Relaxed structures: Sc4InN5

One point defect at a time was put into Sc4InN5: N vacancy (next to 1 In and 5 Sc); Sc vacancy. The perfect cell has 30 atoms. Its lattice was held, and the atoms relaxed.

A neutral N vacancy (next to 1 In and 5 Sc) in Sc4InN5 (I4/m), 30-atom cell, relaxed in PBEsol (VASP):
29
Lattice="-7.1398 0 0 0 -7.1398 0 -3.5699 -3.5699 6.7523" pbc="T T T"
N -7.102 -7.112 0
Sc -2.019 -6.454 0
Sc -6.487 -4.924 0
N -1.336 -4.317 0
In -3.639 -3.825 0
N -5.797 -2.8 0
Sc -0.762 -2.17 0
N -2.831 -1.346 0
Sc -5.014 -0.844 0
N -4.926 -7.861 2.227
In -7.115 -7.113 2.245
N -2.218 -6.368 2.231
N -6.37 -4.928 2.234
N -7.891 -2.189 2.246
Sc -2.873 -1.403 2.213
Sc -1.437 -4.283 2.257
N -3.571 -3.562 2.266
Sc -5.702 -2.862 2.257
Sc -4.282 -5.686 2.382
Sc -7.852 -9.256 4.37
N -2.8 -8.498 4.519
Sc -5.007 -7.853 4.495
N -7.141 -7.131 4.486
Sc -9.272 -6.432 4.495
N -4.321 -5.759 4.507
Sc -6.443 -4.973 4.539
N -8.496 -4.291 4.526
In -3.545 -3.543 4.507
N -5.788 -2.798 4.521

A neutral Sc vacancy in Sc4InN5 (I4/m), 30-atom cell, spin-polarized, relaxed in PBEsol (VASP):
29
Lattice="-7.1398 0 0 0 -7.1398 0 -3.5699 -3.5699 6.7523" pbc="T T T"
Sc -2.12 -6.391 0.024
N -4.306 -5.773 0.004
Sc -6.447 -4.978 0.024
In -3.509 -3.601 0.044
N -5.803 -2.824 0.013
Sc -0.745 -2.192 0.025
N -2.8 -1.38 0.01
Sc -5.004 -0.72 0.035
N -4.929 -7.897 2.251
In -7.189 -7.026 2.251
N -2.259 -6.517 2.251
Sc -4.211 -5.68 2.251
N -6.236 -4.969 2.251
N -3.726 -3.524 2.251
Sc -5.801 -2.86 2.251
N -7.864 -2.059 2.251
Sc -2.845 -1.499 2.251
Sc -7.885 -9.331 4.476
N -2.8 -8.52 4.491
Sc -5.004 -7.86 4.466
N -7.148 -7.121 4.507
Sc -9.26 -6.391 4.477
N -4.306 -5.773 4.498
Sc -6.447 -4.978 4.478
In -3.509 -3.601 4.457
N -5.803 -2.824 4.488
N -8.487 -4.336 4.664
N -4.917 -7.906 6.59
N -3.578 -10.69 6.747
